Crystal record: Ba2Bi2O2TeS2 (C2/m)

This crystal was built from Ba2Bi2O2Se3 (P21/c) by replacing Se by S, then replacing 33.3% of the S by Te in an ordered pattern.

Structure relaxed by HSE06 in our DFT code. Also run on that structure: TPSS (VASP). Relaxed separately: r2SCAN (our DFT code) and the machine-learned potential SevenNet-0.

Computing times, on virtual CPUs of a shared AMD EPYC server
Method | k-points | One run
HSE06 (our DFT code) | 5×5×5 | 58 s on 4 CPUs
r2SCAN (our DFT code) | 7×7×7 | 2.7 min on 1 CPU
TPSS (VASP) | 7×7×7 | not given
MS0 (VASP) | 7×7×7 | not given
HSE12s (our DFT code) | 4×4×4 | 64 s on 2 CPUs
SevenNet-0 | n/a | under 1 s on 1 CPU
One run is the wall time to compute the 9-atom cell from scratch, at fixed geometry with those k-points, plus any analysis of its bands, orbitals and charges, which differs between methods. Semilocal runs correct the energies, forces and stresses of HSE06 (our DFT code) and HSE12s (our DFT code) for a coarse k-mesh, and a single run's time leaves them out.

Spin-orbit coupling is left out of the properties listed below, though the crystal holds Bi and Te. The formation energy's elemental references include the S8 molecule.

Property | HSE06 | r2SCAN | SevenNet-0 | TPSS
Band gap (eV) | 2.11 | 1.83 | n/a | 1.59
Formation energy (eV/atom) | −1.522 | −1.644 | −1.445 | n/a
Volume per atom (Å³) | 27.74 | 27.52 | 28.64 | n/a
Harmonic-mean electron mass (m_e) | n/a | 0.373 | n/a | n/a

In HSE06 the gap is indirect.

At 0 K, HSE06 finds no imaginary vibration at the zone centre, though SevenNet-0 finds it unstable against strain.

data_Ba2Bi2O2TeS2
_symmetry_space_group_name_H-M 'C2/m'
_symmetry_Int_Tables_number 12
_cell_length_a 13.67
_cell_length_b 4.147
_cell_length_c 10.455
_cell_angle_alpha 90
_cell_angle_beta 122.6
_cell_angle_gamma 90
loop_
_atom_site_label
_atom_site_fract_x
_atom_site_fract_y
_atom_site_fract_z
O1 0.3092 0 0.6469
Te1 0 0 0
S1 0.3681 0 0.3061
Ba1 0.0958 0 0.3945
Bi1 0.7101 0 0.1715

Ba has 3 O at 2.60 to 2.68 and 1 Te at 3.59 Å; Bi has 1 O at 2.05, 2 S at 2.77 and 2 Te at 3.20 Å.